Nb2SC (Imm2)

The starting structure is that of NbP (I4_1md), with P replaced by equal parts of C and S in one ordered arrangement.

The geometry is from PBEsol (420 eV cutoff) under symmetry constraints. Values from the machine-learned potential SevenNet-0 follow a separate relaxation.

Computing times, on virtual CPUs of a shared Intel Xeon (Granite Rapids) server
Method | k-points | One run
PBEsol | 13×13×13 | 1.9 min on 1 CPU
r2SCAN | 13×13×13 | 97 s on 1 CPU
HSE06 | 7×7×7 | 3.5 min on 1 CPU
SevenNet-0 | n/a | under 1 s on 1 CPU
One run is the wall time to compute the 4-atom cell from scratch, at fixed geometry with those k-points, plus any analysis of its bands, orbitals and charges, which differs between methods.

The density of states is a broadened average over interpolated bands, and can be 20% or more from the value at the Fermi level itself. The formation energy's elemental references include diamond-cubic C and the S8 molecule. The Fermi velocity is from interpolated bands, which at times puts it 10 to 20% too low.

The crystal is orthorhombic (Imm2). Its primitive cell in extended XYZ format, in Å:
4
Lattice="-1.5196 1.5787 5.4966 1.5196 -1.5787 5.4966 1.5196 1.5787 -5.4966" pbc="T T T"
C 1.52 0 3.662
S 0 0 0.933
Nb 0 0 5.339
Nb 0 1.579 2.876

Formation energy (eV/atom): PBEsol gives −0.777, SevenNet-0 gives −0.579
Volume per atom (Å³): PBEsol gives 13.19, SevenNet-0 gives 14.18
Bulk modulus (GPa): SevenNet-0 gives 198
Density of states at E_F (states/eV per atom): PBEsol gives 0.21
Mean Fermi velocity (10⁵ m/s): PBEsol gives 3.3

It has no band gap in PBEsol, and the states at the Fermi level are mainly Nb d.

A sample of this composition has been made, with a cell that fits P63/mmc (Majed et al., 2026).

At 0 K, SevenNet-0 finds no imaginary vibration in a supercell of 32 atoms.